Relaxed structures: Pt4GeSi

In Pt4GeSi, one Ge atom in 4 was replaced by As, In or Sn. All runs used one cell of 24 atoms, in which the atoms and the lattice relaxed.

Pt4GeSi (P4/mmm), relaxed in HSE06:
{"group": "P4/mmm", "cell": {"a": 3.948, "c": 6.13}, "sites": [["Ge", "1a", 0, 0, 0], ["Pt", "4i", 0, 0.5, 0.2605], ["Si", "1d", 0.5, 0.5, 0.5]]}

Pt4GeSi (P4/mmm), relaxed in HSEsol:
{"group": "P4/mmm", "cell": {"a": 3.923, "c": 6.076}, "sites": [["Ge", "1a", 0, 0, 0], ["Pt", "4i", 0, 0.5, 0.2599], ["Si", "1d", 0.5, 0.5, 0.5]]}

As substituting for Ge in Pt4GeSi (P4/mmm), 1 in 4, relaxed in r2SCAN:
{"group": "I4/mmm", "cell": {"a": 7.872, "c": 12.489}, "sites": [["As", "2a", 0, 0, 0], ["Ge", "2b", 0, 0, 0.5], ["Ge", "4c", 0, 0.5, 0], ["Pt", "16n", 0, 0.2501, 0.132], ["Pt", "16n", 0, 0.2501, 0.3696], ["Si", "8f", 0.25, 0.25, 0.25]]}

As substituting for Ge in Pt4GeSi (P4/mmm), 1 in 4, relaxed in PBEsol:
{"group": "I4/mmm", "cell": {"a": 7.837, "c": 12.464}, "sites": [["As", "2a", 0, 0, 0], ["Ge", "2b", 0, 0, 0.5], ["Ge", "4c", 0, 0.5, 0], ["Pt", "16n", 0, 0.2501, 0.1317], ["Pt", "16n", 0, 0.2501, 0.3696], ["Si", "8f", 0.25, 0.25, 0.25]]}

As substituting for Ge in Pt4GeSi (P4/mmm), 1 in 4, relaxed in r2SCAN+SOC:
{"group": "I4/mmm", "cell": {"a": 7.865, "c": 12.492}, "sites": [["As", "2a", 0, 0, 0], ["Ge", "2b", 0, 0, 0.5], ["Ge", "4c", 0, 0.5, 0], ["Pt", "16n", 0, 0.2501, 0.132], ["Pt", "16n", 0, 0.2501, 0.3696], ["Si", "8f", 0.25, 0.25, 0.25]]}

As substituting for Ge in Pt4GeSi (P4/mmm), 1 in 4, relaxed in HSE06:
{"group": "I4/mmm", "cell": {"a": 7.865, "c": 12.405}, "sites": [["As", "2a", 0, 0, 0], ["Ge", "2b", 0, 0, 0.5], ["Ge", "4c", 0, 0.5, 0], ["Pt", "16n", 0, 0.2497, 0.1315], ["Pt", "16n", 0, 0.2503, 0.3698], ["Si", "8f", 0.25, 0.25, 0.25]]}

In substituting for Ge in Pt4GeSi (P4/mmm), 1 in 4, relaxed in r2SCAN:
{"group": "I4/mmm", "cell": {"a": 7.907, "c": 12.592}, "sites": [["Ge", "2b", 0, 0, 0.5], ["Ge", "4c", 0, 0.5, 0], ["In", "2a", 0, 0, 0], ["Pt", "16n", 0, 0.249, 0.3724], ["Pt", "16n", 0, 0.2562, 0.1396], ["Si", "8f", 0.25, 0.25, 0.25]]}

In substituting for Ge in Pt4GeSi (P4/mmm), 1 in 4, relaxed in PBEsol:
{"group": "I4/mmm", "cell": {"a": 7.873, "c": 12.554}, "sites": [["Ge", "2b", 0, 0, 0.5], ["Ge", "4c", 0, 0.5, 0], ["In", "2a", 0, 0, 0], ["Pt", "16n", 0, 0.249, 0.3723], ["Pt", "16n", 0, 0.2561, 0.1392], ["Si", "8f", 0.25, 0.25, 0.25]]}

In substituting for Ge in Pt4GeSi (P4/mmm), 1 in 4, relaxed in r2SCAN+SOC:
{"group": "I4/mmm", "cell": {"a": 7.896, "c": 12.609}, "sites": [["Ge", "2b", 0, 0, 0.5], ["Ge", "4c", 0, 0.5, 0], ["In", "2a", 0, 0, 0], ["Pt", "16n", 0, 0.2491, 0.3723], ["Pt", "16n", 0, 0.2561, 0.1395], ["Si", "8f", 0.25, 0.25, 0.25]]}

In substituting for Ge in Pt4GeSi (P4/mmm), 1 in 4, relaxed in HSE06:
{"group": "I4/mmm", "cell": {"a": 7.892, "c": 12.554}, "sites": [["Ge", "2b", 0, 0, 0.5], ["Ge", "4c", 0, 0.5, 0], ["In", "2a", 0, 0, 0], ["Pt", "16n", 0, 0.249, 0.3729], ["Pt", "16n", 0, 0.2563, 0.1399], ["Si", "8f", 0.25, 0.25, 0.25]]}

Sn substituting for Ge in Pt4GeSi (P4/mmm), 1 in 4, relaxed in r2SCAN:
{"group": "I4/mmm", "cell": {"a": 7.9, "c": 12.616}, "sites": [["Ge", "2b", 0, 0, 0.5], ["Ge", "4c", 0, 0.5, 0], ["Pt", "16n", 0, 0.2493, 0.372], ["Pt", "16n", 0, 0.2553, 0.1385], ["Si", "8f", 0.25, 0.25, 0.25], ["Sn", "2a", 0, 0, 0]]}

Sn substituting for Ge in Pt4GeSi (P4/mmm), 1 in 4, relaxed in PBEsol:
{"group": "I4/mmm", "cell": {"a": 7.864, "c": 12.59}, "sites": [["Ge", "2b", 0, 0, 0.5], ["Ge", "4c", 0, 0.5, 0], ["Pt", "16n", 0, 0.2493, 0.372], ["Pt", "16n", 0, 0.2552, 0.1384], ["Si", "8f", 0.25, 0.25, 0.25], ["Sn", "2a", 0, 0, 0]]}

Sn substituting for Ge in Pt4GeSi (P4/mmm), 1 in 4, relaxed in r2SCAN+SOC:
{"group": "I4/mmm", "cell": {"a": 7.888, "c": 12.633}, "sites": [["Ge", "2b", 0, 0, 0.5], ["Ge", "4c", 0, 0.5, 0], ["Pt", "16n", 0, 0.2494, 0.3719], ["Pt", "16n", 0, 0.2551, 0.1386], ["Si", "8f", 0.25, 0.25, 0.25], ["Sn", "2a", 0, 0, 0]]}

Sn substituting for Ge in Pt4GeSi (P4/mmm), 1 in 4, relaxed in HSE06:
{"group": "I4/mmm", "cell": {"a": 7.885, "c": 12.574}, "sites": [["Ge", "2b", 0, 0, 0.5], ["Ge", "4c", 0, 0.5, 0], ["Pt", "16n", 0, 0.2494, 0.3725], ["Pt", "16n", 0, 0.2551, 0.139], ["Si", "8f", 0.25, 0.25, 0.25], ["Sn", "2a", 0, 0, 0]]}

Sn substituting for Ge in Pt4GeSi (P4/mmm), 1 in 4, relaxed in HSEsol:
{"group": "I4/mmm", "cell": {"a": 7.828, "c": 12.483}, "sites": [["Ge", "2b", 0, 0, 0.5], ["Ge", "4c", 0, 0.5, 0], ["Pt", "16n", 0, 0.2493, 0.3726], ["Pt", "16n", 0, 0.2551, 0.1386], ["Si", "8f", 0.25, 0.25, 0.25], ["Sn", "2a", 0, 0, 0]]}
